Relaxed structures: Y2Se3

One point defect at a time was put into Y2Se3: Se vacancy (site 2 of 2); Y vacancy (site 1 of 3); Y vacancy (site 2 of 3). The perfect cell has 30 atoms. Its lattice was held, and the atoms relaxed.

A neutral Se vacancy (site 2 of 2) in Y2Se3 (C2/m), 30-atom cell, spin-polarized, relaxed in r2SCAN:
29
Lattice="1.1983 -6.1423 6.6334 1.1983 6.1423 6.6334 -9.4543 0 6.6294" pbc="T T T"
Y -4.713 -0.009 3.318
Se -3.568 -2.007 5.008
Se -7.019 0.044 5.019
Se 0.082 -0.013 5.001
Se -3.579 2.01 5.019
Y -2.358 -4.076 6.614
Y -2.337 -0.008 6.623
Y 1.2 2.072 6.642
Y -2.344 4.072 6.635
Y 1.14 -2.065 6.654
Y -5.816 1.978 6.718
Se -1.144 1.995 8.25
Se -8.233 -1.991 8.272
Se -1.138 -2.012 8.254
Se -4.771 -0.049 8.317
Y 0.023 0.003 9.949
Y -7.163 0.104 9.873
Se 1.193 -2.009 11.645
Se -2.31 -0.012 11.638
Se -5.914 1.969 11.639
Se 1.207 2.024 11.635
Y -4.716 4.065 13.248
Y -4.685 0.042 13.307
Y 2.384 -0.003 13.251
Se -7.04 -4.097 14.841
Se -3.514 -2.005 14.863
Se -7.12 -0.023 14.866
Se -0.024 0.009 14.881
Se -3.503 2.009 14.89

A neutral Se vacancy (site 2 of 2) in Y2Se3 (C2/m), 30-atom cell, spin-polarized, relaxed in PBEsol:
29
Lattice="1.1808 -6.057 6.5442 1.1808 6.057 6.5442 -9.3189 0 6.5406" pbc="T T T"
Y -4.639 -0.012 3.274
Se 0.019 -4.044 4.913
Se -3.504 -1.999 4.917
Se -6.939 0.04 4.923
Se 0.06 -0.019 4.915
Se -3.511 1.998 4.922
Y -2.306 -0.005 6.534
Y -2.311 4.021 6.548
Y 1.105 -2.035 6.579
Y -5.733 1.949 6.606
Se -8.126 -1.983 8.18
Se -1.144 -2 8.172
Se -4.683 -0.041 8.214
Se -1.138 1.984 8.162
Y -7.054 0.094 9.736
Y 0.02 0.006 9.817
Se 1.184 -2 11.464
Se -2.301 -0.012 11.463
Se -5.815 1.952 11.46
Y 2.351 -0.005 13.069
Y -4.609 0.053 13.141
Y -8.136 2.035 13.091
Y -1.144 2.03 13.069
Y -4.649 4.016 13.066
Se -6.942 -4.027 14.663
Se -3.477 -1.993 14.684
Se -7 -0.025 14.689
Se 0.002 0.008 14.702
Se -3.459 2.003 14.717

A neutral Y vacancy (site 1 of 3) in Y2Se3 (C2/m), 30-atom cell, relaxed in r2SCAN:
{"group": "C2/m", "cell": {"a": 13.481, "b": 12.285, "c": 11.547, "beta": 114.8}, "sites": [["Se", "4i", 0.0065, 0, 0.2626], ["Se", "4i", 0.1599, 0.5, 0.0793], ["Se", "4i", 0.1735, 0.5, 0.5896], ["Se", "8j", 0.0008, 0.3372, 0.7536], ["Se", "8j", 0.1637, 0.1626, 0.0877], ["Se", "8j", 0.1709, 0.1635, 0.584], ["Y", "2c", 0, 0, 0.5], ["Y", "4g", 0, 0.3258, 0], ["Y", "4i", 0.1635, 0.5, 0.3324], ["Y", "4i", 0.174, 0.5, 0.8394], ["Y", "8j", 0.1632, 0.1674, 0.3323]]}

A neutral Y vacancy (site 1 of 3) in Y2Se3 (C2/m), 30-atom cell, relaxed in PBEsol:
{"group": "C2/m", "cell": {"a": 13.3, "b": 12.114, "c": 11.385, "beta": 114.84}, "sites": [["Se", "4i", 0.0043, 0, 0.2596], ["Se", "4i", 0.1625, 0.5, 0.0813], ["Se", "4i", 0.1711, 0.5, 0.5883], ["Se", "8j", 0.0019, 0.3359, 0.7523], ["Se", "8j", 0.1638, 0.1634, 0.0862], ["Se", "8j", 0.1698, 0.1646, 0.5853], ["Y", "2c", 0, 0, 0.5], ["Y", "4g", 0, 0.3269, 0], ["Y", "4i", 0.1634, 0.5, 0.3326], ["Y", "4i", 0.174, 0.5, 0.8395], ["Y", "8j", 0.1633, 0.1671, 0.3323]]}

A neutral Y vacancy (site 2 of 3) in Y2Se3 (C2/m), 30-atom cell, relaxed in r2SCAN:
{"group": "C2/m", "cell": {"a": 13.481, "b": 12.285, "c": 11.547, "beta": 114.8}, "sites": [["Se", "4i", 0.0005, 0, 0.2524], ["Se", "4i", 0.1621, 0.5, 0.5756], ["Se", "4i", 0.1783, 0.5, 0.0876], ["Se", "8j", 0.0003, 0.3401, 0.2538], ["Se", "8j", 0.1642, 0.164, 0.5896], ["Se", "8j", 0.1756, 0.1706, 0.0875], ["Y", "2c", 0, 0, 0.5], ["Y", "4h", 0, 0.3318, 0.5], ["Y", "4i", 0.168, 0.5, 0.3299], ["Y", "4i", 0.1737, 0.5, 0.8333], ["Y", "8j", 0.1581, 0.1679, 0.8374]]}

A neutral Y vacancy (site 2 of 3) in Y2Se3 (C2/m), 30-atom cell, relaxed in PBEsol:
{"group": "C2/m", "cell": {"a": 13.3, "b": 12.114, "c": 11.385, "beta": 114.84}, "sites": [["Se", "4i", 0.0016, 0, 0.252], ["Se", "4i", 0.1645, 0.5, 0.5771], ["Se", "4i", 0.1747, 0.5, 0.0856], ["Se", "8j", 0.001, 0.3386, 0.2523], ["Se", "8j", 0.1654, 0.1653, 0.5884], ["Se", "8j", 0.1735, 0.1704, 0.0881], ["Y", "2c", 0, 0, 0.5], ["Y", "4h", 0, 0.3321, 0.5], ["Y", "4i", 0.1677, 0.5, 0.3299], ["Y", "4i", 0.1735, 0.5, 0.8332], ["Y", "8j", 0.1594, 0.1675, 0.8376]]}
